Ti4IrZn (P4/mmm)

Ti4IrZn was built from Ti4IrCu (P4/mmm) by replacing Cu by Zn.

Method
We optimised the atoms and lattice with plane-wave r2SCAN in our DFT code, keeping the symmetry. We then ran all-electron PBEsol+SOC (FLEUR) on the result. For comparison we relaxed it with the hybrid HSE06 (our DFT code) and PBEsol (our DFT code).

Computing times, on virtual CPUs of a shared AMD EPYC server
Method | k-points | One run
r2SCAN (our DFT code) | 13×13×4 | 42 s on 1 CPU
PBEsol (our DFT code) | 13×13×4 | 27 s on 1 CPU
PBEsol+SOC (FLEUR) | 13×13×4 | not given
MS0 (VASP) | 13×13×4 | not given
r2SCAN+SOC (our DFT code) | 13×13×4 | 79 s on 1 CPU
HSE06 (our DFT code) | 11×11×3 | 37 s on 4 CPUs
One run is the wall time to compute the 6-atom cell from scratch, at fixed geometry with those k-points, plus any analysis of its bands, orbitals and charges, which differs between methods.

HSE06 tends to make a metal's bands too wide and its moments too large, so a GGA is often nearer to measurement. The density of states is a broadened average over interpolated bands, and can be 20% or more from the value at the Fermi level itself.

Structure
The crystal is tetragonal, P4/mmm (No. 123), with a = 3.048 Å, c = 10.143 Å. Its sites are Ti 2g (0, 0, 0.3324), 2h (1/2, 1/2, 0.1577); Zn 1d (1/2, 1/2, 1/2); Ir 1a (0, 0, 0).

Stability
At 0 K, r2SCAN finds no imaginary vibration at the zone centre.

Properties
Property | Method and value
Formation energy (eV/atom) | r2SCAN gives −0.487, HSE06 gives −0.517, PBEsol gives −0.439
Volume per atom (Å³) | r2SCAN gives 15.70, HSE06 gives 15.67, PBEsol gives 15.33
Bulk modulus (GPa) | HSE06 gives 155, PBEsol gives 152
Density of states at E_F (states/eV per atom) | r2SCAN gives 0.58, HSE06 gives 0.39, PBEsol gives 0.67, PBEsol+SOC gives 0.68
Shear modulus (GPa) | HSE06 gives 95, PBEsol gives 76
Debye temperature from elasticity (K) | HSE06 gives 458, PBEsol gives 408
Highest phonon at Γ (cm⁻¹) | r2SCAN gives 338, HSE06 gives 363, PBEsol gives 332

It has no band gap in r2SCAN, and the states at the Fermi level are mainly Ti d. It has none in HSE06 either.